Relaxed structures: MgZnTe2

The Mg and Zn atoms of MgZnTe2 were arranged in different patterns on the sites that they share. All patterns used one cell of 16 atoms with 8 of these sites, and the atoms and the lattice relaxed.

MgZnTe2 (P1), Cm order with 58% unlike pairs, relaxed in PBE (GPAW):
16
Lattice="-7.4186 2.2324 -0.0106 -0.0006 8.9275 -0.0003 1.3376 4.4639 -7.6799" pbc="T T T"
Te -3.328 6.696 -7.274
Te -3.329 11.16 -7.274
Zn -0.698 6.696 -6.763
Zn -0.698 11.16 -6.763
Te -0.095 4.464 -5.38
Te -0.095 8.928 -5.381
Mg -4.76 6.696 -4.841
Mg -4.76 11.16 -4.842
Te -4.106 4.464 -3.293
Te -4.106 8.928 -3.293
Mg -1.337 4.464 -2.854
Mg -1.337 8.928 -2.855
Te -0.593 2.232 -1.339
Te -0.593 6.696 -1.339
Zn -5.365 4.464 -0.933
Zn -5.365 8.928 -0.933

MgZnTe2 (P1), Cm order with 58% unlike pairs, relaxed in LDA (CP2K):
16
Lattice="-7.2759 2.1882 -0.0096 0.0002 8.7536 0.0031 1.3124 4.3742 -7.5516" pbc="T T T"
Te -3.253 6.557 -7.173
Te -3.253 10.934 -7.171
Zn -0.691 6.558 -6.649
Zn -0.691 10.935 -6.647
Te -0.109 4.371 -5.31
Te -0.109 8.747 -5.309
Mg -4.665 6.566 -4.776
Mg -4.665 10.943 -4.774
Te -4.039 4.376 -3.22
Te -4.039 8.753 -3.218
Mg -1.3 4.386 -2.801
Mg -1.3 8.763 -2.8
Te -0.57 2.194 -1.288
Te -0.57 6.571 -1.286
Zn -5.26 4.371 -0.907
Zn -5.26 8.748 -0.906

MgZnTe2 (Pm), relaxed in PBE (GPAW):
{"group": "Pm", "cell": {"a": 4.463, "b": 4.465, "c": 6.387, "beta": 90.03}, "sites": [["Mg", "1a", 0.5079, 0, 0.0016], ["Te", "1a", 0.008, 0, 0.2661], ["Te", "1b", 0.5082, 0.5, 0.7372], ["Zn", "1b", 0.0081, 0.5, 0.5016]]}

MgZnTe2 (Pm), relaxed in LDA (CP2K):
{"group": "Pm", "cell": {"a": 4.374, "b": 4.38, "c": 6.284, "beta": 90.03}, "sites": [["Mg", "1a", 0.5082, 0, 0.0012], ["Te", "1a", 0.0082, 0, 0.2696], ["Te", "1b", 0.5081, 0.5, 0.7341], ["Zn", "1b", 0.0078, 0.5, 0.5017]]}

MgZnTe2 (Cm), Cm order with 54% unlike pairs, relaxed in PBE (GPAW):
{"group": "Cm", "cell": {"a": 15.518, "b": 8.964, "c": 7.757, "beta": 109.33}, "sites": [["Mg", "2a", 0.1267, 0, 0.7604], ["Mg", "2a", 0.3729, 0.5, 0.2523], ["Mg", "4b", 0.3738, 0.2476, 0.7551], ["Te", "2a", 0.1803, 0.5, 0.1196], ["Te", "2a", 0.1901, 0, 0.1471], ["Te", "2a", 0.4374, 0.5, 0.6322], ["Te", "2a", 0.4401, 0, 0.6217], ["Te", "4b", 0.1829, 0.258, 0.6219], ["Te", "4b", 0.4401, 0.242, 0.1368], ["Zn", "2a", 0.1225, 0.5, 0.7504], ["Zn", "2a", 0.3758, 0, 0.2583], ["Zn", "4b", 0.1241, 0.2533, 0.2542]]}

MgZnTe2 (Cm), Cm order with 54% unlike pairs, relaxed in LDA (CP2K):
{"group": "Cm", "cell": {"a": 15.23, "b": 8.799, "c": 7.608, "beta": 109.27}, "sites": [["Mg", "2a", 0.1227, 0.5, 0.7497], ["Mg", "2a", 0.3666, 0, 0.2393], ["Mg", "4b", 0.1224, 0.2476, 0.2448], ["Te", "2a", 0.0548, 0, 0.3791], ["Te", "2a", 0.057, 0.5, 0.3672], ["Te", "2a", 0.3044, 0, 0.8495], ["Te", "2a", 0.3162, 0.5, 0.8813], ["Te", "4b", 0.0541, 0.24, 0.8613], ["Te", "4b", 0.3136, 0.2609, 0.3806], ["Zn", "2a", 0.1197, 0, 0.7409], ["Zn", "2a", 0.3733, 0.5, 0.2481], ["Zn", "4b", 0.3709, 0.2532, 0.7469]]}

MgZnTe2 (Cm), relaxed in PBE (GPAW):
{"group": "Cm", "cell": {"a": 7.739, "b": 4.471, "c": 7.798, "beta": 109.35}, "sites": [["Mg", "2a", 0.2589, 0, 0.7518], ["Te", "2a", 0.1314, 0, 0.3683], ["Te", "2a", 0.1384, 0.5, 0.8897], ["Zn", "2a", 0.2597, 0.5, 0.2531]]}

MgZnTe2 (Cm), relaxed in LDA (CP2K):
{"group": "Cm", "cell": {"a": 7.585, "b": 4.381, "c": 7.665, "beta": 109.26}, "sites": [["Mg", "2a", 0.2591, 0, 0.7499], ["Te", "2a", 0.1298, 0, 0.3656], ["Te", "2a", 0.14, 0.5, 0.893], ["Zn", "2a", 0.2594, 0.5, 0.2543]]}
